Relaxed structures: Ti2TaB6

One point defect at a time was put into Ti2TaB6: B vacancy; H interstitial. The perfect cell has 27 atoms. Its lattice was held, and the atoms relaxed.

Ti2TaB6 (P-31m), relaxed in r2SCAN:
{"group": "P-31m", "cell": {"a": 5.281, "c": 3.247}, "sites": [["B", "6k", 0, 0.3356, 0.5002], ["Ta", "1a", 0, 0, 0], ["Ti", "2c", "1/3", "2/3", 0]]}

Ti2TaB6 (P-31m), relaxed in PBEsol:
{"group": "P-31m", "cell": {"a": 5.27, "c": 3.215}, "sites": [["B", "6k", 0, 0.3357, 0.5002], ["Ta", "1a", 0, 0, 0], ["Ti", "2c", "1/3", "2/3", 0]]}

Ti2TaB6 (started in P-31m), relaxed in r2SCAN+SOC:
{"group": "P6/mmm", "cell": {"a": 5.28, "c": 3.246}, "sites": [["B", "6k", 0, 0.3356, 0.5], ["Ta", "1a", 0, 0, 0], ["Ti", "2c", "1/3", "2/3", 0]]}

A neutral B vacancy in Ti2TaB6 (P-31m), 27-atom cell, relaxed in r2SCAN:
26
Lattice="2.6403 -4.5732 -3.2468 -5.2807 0 -3.2468 2.6403 4.5732 -3.2468" pbc="T T T"
Ta 0.02 0 -9.721
B -0.882 -1.541 -8.118
B -0.882 1.541 -8.118
Ta 0.014 0 -6.511
B -1.774 -3.018 -4.865
B 1.747 -3.05 -4.87
B -0.89 -1.547 -4.872
B 0.882 -1.541 -4.875
B -1.756 0 -4.881
B 1.774 0 -4.904
B 3.517 0 -4.874
B -0.89 1.547 -4.872
B 0.882 1.541 -4.875
B -1.774 3.018 -4.865
B 1.747 3.05 -4.87
B -3.506 0 -4.832
Ti -0.004 -3.051 -3.253
Ti -0.004 3.051 -3.253
Ti -2.643 -1.518 -3.241
Ti 2.636 -1.524 -3.246
Ta 0.002 0 -3.247
Ti -2.643 1.518 -3.241
Ti 2.636 1.524 -3.246
B 0.879 -1.541 -1.626
B -1.741 0 -1.606
B 0.879 1.541 -1.626

A neutral B vacancy in Ti2TaB6 (P-31m), 27-atom cell, relaxed in PBEsol:
26
Lattice="2.635 -4.564 -3.2154 -5.2701 0 -3.2154 2.635 4.564 -3.2154" pbc="T T T"
Ta 0.016 0 -9.629
B -0.88 -1.537 -8.039
B -0.88 1.537 -8.039
Ta 0.014 0 -6.447
B 1.771 0 -4.856
B -1.766 -3.016 -4.818
B 1.742 -3.043 -4.822
B -0.887 -1.545 -4.825
B 0.882 -1.537 -4.828
B -3.498 0 -4.786
B -1.753 0 -4.834
B 3.509 0 -4.827
B -0.887 1.545 -4.825
B 0.882 1.537 -4.828
B -1.766 3.016 -4.818
B 1.742 3.043 -4.822
Ti -0.003 -3.043 -3.219
Ti -2.636 -1.517 -3.212
Ti 2.631 -1.521 -3.215
Ta 0.001 0 -3.214
Ti -2.636 1.517 -3.212
Ti 2.631 1.521 -3.215
Ti -0.003 3.043 -3.219
B 0.878 -1.537 -1.61
B -1.749 0 -1.591
B 0.878 1.537 -1.61

A neutral B vacancy in Ti2TaB6 (P-31m), 27-atom cell, relaxed in r2SCAN+SOC:
26
Lattice="2.6402 -4.573 -3.246 -5.2804 0 -3.246 2.6402 4.573 -3.246" pbc="T T T"
Ta 0.019 0 -9.718
B -0.882 -1.541 -8.116
B -0.882 1.541 -8.116
Ta 0.014 0 -6.51
B -1.774 -3.018 -4.863
B 1.747 -3.05 -4.869
B -0.89 -1.547 -4.871
B 0.882 -1.541 -4.874
B -1.756 0 -4.88
B 1.774 0 -4.903
B 3.516 0 -4.873
B -0.89 1.547 -4.871
B 0.882 1.541 -4.874
B -1.774 3.018 -4.863
B 1.747 3.05 -4.869
B -3.506 0 -4.831
Ti -0.004 -3.051 -3.252
Ti -0.004 3.051 -3.252
Ti -2.643 -1.518 -3.24
Ti 2.636 -1.523 -3.245
Ta 0.002 0 -3.246
Ti -2.643 1.518 -3.24
Ti 2.636 1.523 -3.245
B 0.879 -1.54 -1.626
B -1.741 0 -1.605
B 0.879 1.54 -1.626

A neutral H interstitial in Ti2TaB6 (P-31m), 27-atom cell, relaxed in r2SCAN:
28
Lattice="2.6403 -4.5732 -3.2468 -5.2807 0 -3.2468 2.6403 4.5732 -3.2468" pbc="T T T"
B -0.88 -1.537 -8.108
B 1.771 -0.007 -8.108
B -0.886 1.534 -8.062
Ti -0.004 -3.051 -6.482
Ti -2.62 -1.491 -6.483
Ti 2.644 -1.522 -6.482
Ta 0.002 -0.003 -6.481
Ti -2.641 1.521 -6.48
Ti 2.601 1.523 -6.483
Ti 0.003 3.048 -6.48
Ta -2.622 4.542 -6.482
B -1.755 -3.04 -4.86
B 1.753 -3.036 -4.902
B -0.888 -1.533 -4.861
B 0.876 -1.517 -4.89
B -3.502 -0.002 -4.861
B -1.769 0.001 -4.855
B 1.772 0.002 -4.861
B 3.511 0 -4.86
B -0.884 1.532 -4.854
B 0.883 1.533 -4.855
B -1.751 3.033 -4.856
B 1.752 3.032 -4.861
H 1.734 -3.004 -3.478
Ta 0.004 -0.007 -3.236
B 0.887 -1.537 -1.608
B -1.78 -0.02 -1.637
B 0.907 1.532 -1.637

A neutral H interstitial in Ti2TaB6 (P-31m), 27-atom cell, relaxed in PBEsol:
28
Lattice="2.635 -4.564 -3.2154 -5.2701 0 -3.2154 2.635 4.564 -3.2154" pbc="T T T"
B -0.878 -1.535 -8.031
B 1.769 -0.007 -8.031
B -0.884 1.532 -7.993
Ti -0.004 -3.045 -6.421
Ti -2.613 -1.487 -6.423
Ti 2.639 -1.519 -6.421
Ta 0.002 -0.003 -6.421
Ti -2.635 1.519 -6.421
Ti 2.594 1.519 -6.423
Ti 0.002 3.042 -6.421
Ta -2.616 4.53 -6.423
B 1.75 -3.03 -4.857
B -1.749 -3.034 -4.813
B -0.886 -1.531 -4.816
B 0.876 -1.518 -4.84
B -3.494 -0.001 -4.816
B -1.766 0.002 -4.809
B 1.768 0.002 -4.816
B 3.502 -0.002 -4.813
B -0.883 1.529 -4.81
B 0.881 1.53 -4.809
B -1.747 3.026 -4.81
B 1.748 3.025 -4.816
H 1.728 -2.992 -3.397
Ta 0.004 -0.007 -3.207
B 0.885 -1.533 -1.594
B -1.776 -0.018 -1.619
B 0.903 1.529 -1.619

A neutral H interstitial in Ti2TaB6 (P-31m), 27-atom cell, relaxed in r2SCAN+SOC:
28
Lattice="2.6402 -4.573 -3.246 -5.2804 0 -3.246 2.6402 4.573 -3.246" pbc="T T T"
B -0.88 -1.537 -8.105
B 1.771 -0.007 -8.105
B -0.886 1.534 -8.059
Ti -0.004 -3.051 -6.48
Ti -2.62 -1.492 -6.481
Ti 2.644 -1.522 -6.48
Ta 0.002 -0.003 -6.479
Ti -2.641 1.521 -6.479
Ti 2.602 1.523 -6.481
Ti 0.003 3.048 -6.479
Ta -2.622 4.542 -6.481
B -1.755 -3.04 -4.859
B 1.753 -3.036 -4.902
B -0.888 -1.533 -4.86
B 0.876 -1.517 -4.889
B -3.502 -0.002 -4.86
B -1.769 0.001 -4.854
B 1.772 0.002 -4.86
B 3.511 0 -4.859
B -0.884 1.532 -4.853
B 0.883 1.532 -4.854
B -1.751 3.033 -4.855
B 1.752 3.032 -4.86
H 1.734 -3.003 -3.477
Ta 0.004 -0.007 -3.236
B 0.887 -1.536 -1.608
B -1.78 -0.02 -1.637
B 0.907 1.532 -1.637
